Relaxed structures: La2AlSi

One point defect at a time was put into La2AlSi: La vacancy (next to 3 Al and 4 Si); Al interstitial. The perfect cell has 48 atoms. Its lattice was held, and the atoms relaxed.

La2AlSi (Amm2), relaxed in r2SCAN:
{"group": "Amm2", "cell": {"a": 4.137, "b": 4.607, "c": 11.606}, "sites": [["Al", "2a", 0, 0, 0.2944], ["La", "2a", 0, 0, 0.9989], ["La", "2b", 0.5, 0, 0.7145], ["Si", "2b", 0.5, 0, 0.4264]]}

La2AlSi (Amm2), relaxed in PBEsol:
{"group": "Amm2", "cell": {"a": 4.082, "b": 4.495, "c": 11.481}, "sites": [["Al", "2a", 0, 0, 0.2942], ["La", "2a", 0, 0, 0.0011], ["La", "2b", 0.5, 0, 0.7122], ["Si", "2b", 0.5, 0, 0.4268]]}

La2AlSi (Amm2), relaxed in r2SCAN+SOC:
{"group": "Amm2", "cell": {"a": 4.138, "b": 4.606, "c": 11.604}, "sites": [["Al", "2a", 0, 0, 0.2944], ["La", "2a", 0, 0, 0.9989], ["La", "2b", 0.5, 0, 0.7145], ["Si", "2b", 0.5, 0, 0.4265]]}

A neutral La vacancy (next to 3 Al and 4 Si) in La2AlSi (Amm2), 48-atom cell, relaxed in r2SCAN:
{"group": "Imm2", "cell": {"a": 13.822, "b": 16.549, "c": 11.606}, "sites": [["Al", "2a", 0, 0, 0.3079], ["Al", "2b", 0, 0.5, 0.2914], ["Al", "4c", 0.1683, 0, 0.8027], ["Al", "4c", 0.1702, 0.5, 0.7933], ["Al", "4d", 0, 0.2484, 0.2938], ["Al", "8e", 0.1706, 0.2525, 0.7915], ["La", "2b", 0, 0.5, 0.995], ["La", "4c", 0.1636, 0.5, 0.4979], ["La", "4c", 0.1666, 0, 0.5043], ["La", "4d", 0, 0.1244, 0.7272], ["La", "4d", 0, 0.251, 0.9965], ["La", "4d", 0, 0.3765, 0.7144], ["La", "8e", 0.1614, 0.1197, 0.2097], ["La", "8e", 0.1659, 0.2509, 0.4993], ["La", "8e", 0.1662, 0.3752, 0.2131], ["Si", "4d", 0, 0.1261, 0.432], ["Si", "4d", 0, 0.3748, 0.4238], ["Si", "8e", 0.1685, 0.3754, 0.9249], ["Si", "8e", 0.1729, 0.1291, 0.9227]]}

A neutral La vacancy (next to 3 Al and 4 Si) in La2AlSi (Amm2), 48-atom cell, relaxed in PBEsol:
{"group": "Imm2", "cell": {"a": 13.485, "b": 16.328, "c": 11.481}, "sites": [["Al", "2a", 0, 0, 0.3065], ["Al", "2b", 0, 0.5, 0.2925], ["Al", "4c", 0.1656, 0, 0.8034], ["Al", "4c", 0.1706, 0.5, 0.7928], ["Al", "4d", 0, 0.2494, 0.2933], ["Al", "8e", 0.1708, 0.2525, 0.7915], ["La", "2b", 0, 0.5, 0.9967], ["La", "4c", 0.1643, 0.5, 0.5006], ["La", "4c", 0.1666, 0, 0.5065], ["La", "4d", 0, 0.1258, 0.7201], ["La", "4d", 0, 0.2516, 0.9988], ["La", "4d", 0, 0.3767, 0.7122], ["La", "8e", 0.161, 0.1202, 0.2074], ["La", "8e", 0.1661, 0.2508, 0.5017], ["La", "8e", 0.167, 0.3764, 0.2115], ["Si", "4d", 0, 0.1264, 0.4315], ["Si", "4d", 0, 0.3749, 0.4251], ["Si", "8e", 0.1686, 0.3754, 0.9254], ["Si", "8e", 0.1719, 0.1291, 0.9239]]}

A neutral La vacancy (next to 3 Al and 4 Si) in La2AlSi (Amm2), 48-atom cell, relaxed in r2SCAN+SOC:
{"group": "Imm2", "cell": {"a": 13.818, "b": 16.552, "c": 11.604}, "sites": [["Al", "2a", 0, 0, 0.3078], ["Al", "2b", 0, 0.5, 0.2914], ["Al", "4c", 0.168, 0, 0.8028], ["Al", "4c", 0.1702, 0.5, 0.7932], ["Al", "4d", 0, 0.2484, 0.2937], ["Al", "8e", 0.1705, 0.2525, 0.7915], ["La", "2b", 0, 0.5, 0.9949], ["La", "4c", 0.1636, 0.5, 0.4978], ["La", "4c", 0.1665, 0, 0.5043], ["La", "4d", 0, 0.1245, 0.727], ["La", "4d", 0, 0.2511, 0.9966], ["La", "4d", 0, 0.3766, 0.7145], ["La", "8e", 0.1614, 0.1197, 0.2097], ["La", "8e", 0.1659, 0.2509, 0.4993], ["La", "8e", 0.1662, 0.3752, 0.2132], ["Si", "4d", 0, 0.1261, 0.4319], ["Si", "4d", 0, 0.3748, 0.4238], ["Si", "8e", 0.1685, 0.3754, 0.925], ["Si", "8e", 0.1728, 0.1291, 0.9227]]}

A neutral Al interstitial in La2AlSi (Amm2), 48-atom cell, relaxed in r2SCAN:
49
Lattice="0 0 11.6056 -8.2747 -6.911 -5.8028 8.2747 -6.911 5.8028" pbc="T T T"
La -8.271 -6.909 -5.743
Al -4.049 -6.982 -2.48
Si -2.082 -11.518 -0.91
Si -6.104 -7.057 -0.908
Si -2.044 -6.975 -0.885
Si -2.044 -2.239 -0.885
La -3.966 -4.607 -0.126
La -4.129 -9.242 -0.04
La 0.003 -9.217 0.06
La -2.147 -11.518 2.335
La -2.075 -6.96 2.498
La 2.01 -6.935 2.516
La -2.075 -2.254 2.498
La 2.01 -2.28 2.516
La 2.079 -11.518 2.628
La -6.182 -6.917 2.603
Al 4.225 -9.143 3.322
Al -4.201 -9.242 3.359
Al -4.129 -4.607 3.394
Al -0.026 -4.607 3.402
Al 4.095 -4.607 3.374
Al -0.03 -13.665 3.595
Al -0.03 -9.372 3.595
Si -2.22 -9.204 4.916
Si 2.171 -9.068 4.895
Si 2.053 -4.607 4.934
Si -2.062 -4.607 4.955
Al -1.281 -11.518 5.367
La -4.128 -6.923 5.775
La -0.018 -6.926 5.797
La 4.146 -6.883 5.763
La -0.018 -2.289 5.797
La 1.389 -11.518 6.456
La -1.954 -9.363 8.183
La -2.024 -4.607 8.238
La 2.004 -4.607 8.272
La 2.093 -9.209 8.406
Al -0.023 -6.961 9.197
Al 4.073 -6.884 9.162
Al -0.023 -2.253 9.197
Al 0.088 -11.518 9.393
Si 2.028 -6.934 10.728
Si 6.055 -6.922 10.719
Si 2.028 -2.28 10.728
Si 2.126 -11.518 10.878
La 4.147 -9.202 11.578
La -0.03 -4.607 11.556
La 3.946 -4.607 11.595
La 6.321 -6.762 13.986

A neutral Al interstitial in La2AlSi (Amm2), 48-atom cell, relaxed in PBEsol:
49
Lattice="0 0 11.4813 -8.164 -6.7426 -5.7407 8.164 -6.7426 5.7407" pbc="T T T"
Al -3.988 -6.832 -2.457
Si -2.055 -11.238 -0.907
Si -6.015 -6.9 -0.901
Si -2.018 -6.818 -0.86
Si -2.018 -2.172 -0.86
La -3.918 -4.495 -0.112
La -4.068 -9.028 -0.012
La 0.006 -13.471 0.085
La 0.006 -9.005 0.085
La -2.116 -11.238 2.283
La -2.03 -6.805 2.456
La 1.961 -6.773 2.462
La -2.03 -2.185 2.456
La 1.961 -2.217 2.462
La 2.078 -11.238 2.577
La -6.101 -6.757 2.557
Al -4.145 -9.033 3.323
Al 4.176 -8.901 3.283
Al -4.07 -4.495 3.328
Al 4.034 -4.495 3.328
Al -0.031 -4.495 3.367
Al -0.027 -13.316 3.553
Al -0.027 -9.16 3.553
Si 2.149 -8.833 4.839
Si -2.19 -8.949 4.874
Si -2.045 -4.495 4.903
Si 2.021 -4.495 4.889
Al -1.253 -11.238 5.33
La -4.088 -6.747 5.73
La 4.096 -6.705 5.729
La -0.018 -6.758 5.76
La -0.018 -2.233 5.76
La 1.409 -11.238 6.409
La -1.928 -9.138 8.069
La -1.997 -4.495 8.135
La 1.962 -4.495 8.164
La 2.063 -8.976 8.298
Al -0.029 -6.797 9.098
Al 4.019 -6.7 9.064
Al -0.029 -2.193 9.098
Al 0.076 -11.238 9.26
Si 1.999 -6.768 10.618
Si 5.974 -6.783 10.615
Si 1.999 -2.222 10.618
Si 2.095 -11.238 10.745
La 4.076 -8.986 11.471
La -0.031 -4.495 11.455
La 3.89 -4.495 11.498
La 6.236 -6.595 13.81

A neutral Al interstitial in La2AlSi (Amm2), 48-atom cell, relaxed in r2SCAN+SOC:
49
Lattice="0 0 11.6037 -8.2758 -6.909 -5.8018 8.2758 -6.909 5.8018" pbc="T T T"
La -8.272 -6.906 -5.742
Al -4.049 -6.98 -2.48
Si -2.081 -11.515 -0.91
Si -6.103 -7.055 -0.908
Si -2.044 -6.973 -0.885
Si -2.044 -2.239 -0.885
La -3.965 -4.606 -0.124
La -4.129 -9.24 -0.04
La 0.004 -9.215 0.06
La -2.147 -11.515 2.336
La -2.073 -6.959 2.499
La 2.011 -6.933 2.516
La -2.073 -2.253 2.499
La 2.011 -2.279 2.516
La 2.082 -11.515 2.623
La -6.182 -6.915 2.601
Al 4.227 -9.141 3.322
Al -4.202 -9.239 3.358
Al -4.129 -4.606 3.392
Al -0.024 -4.606 3.4
Al 4.096 -4.606 3.373
Al -0.029 -13.659 3.596
Al -0.029 -9.371 3.596
Si -2.221 -9.2 4.916
Si 2.173 -9.066 4.894
Si 2.053 -4.606 4.934
Si -2.061 -4.606 4.954
Al -1.291 -11.515 5.373
La -4.128 -6.921 5.774
La -0.017 -6.923 5.797
La 4.147 -6.881 5.762
La -0.017 -2.289 5.797
La 1.38 -11.515 6.447
La -1.955 -9.361 8.183
La -2.024 -4.606 8.237
La 2.004 -4.606 8.271
La 2.093 -9.206 8.403
Al -0.023 -6.96 9.195
Al 4.073 -6.882 9.16
Al -0.023 -2.252 9.195
Al 0.089 -11.515 9.389
Si 2.028 -6.934 10.726
Si 6.055 -6.921 10.717
Si 2.028 -2.278 10.726
Si 2.127 -11.515 10.876
La 4.148 -9.2 11.576
La -0.03 -4.606 11.553
La 3.941 -4.606 11.593
La 6.321 -6.76 13.985
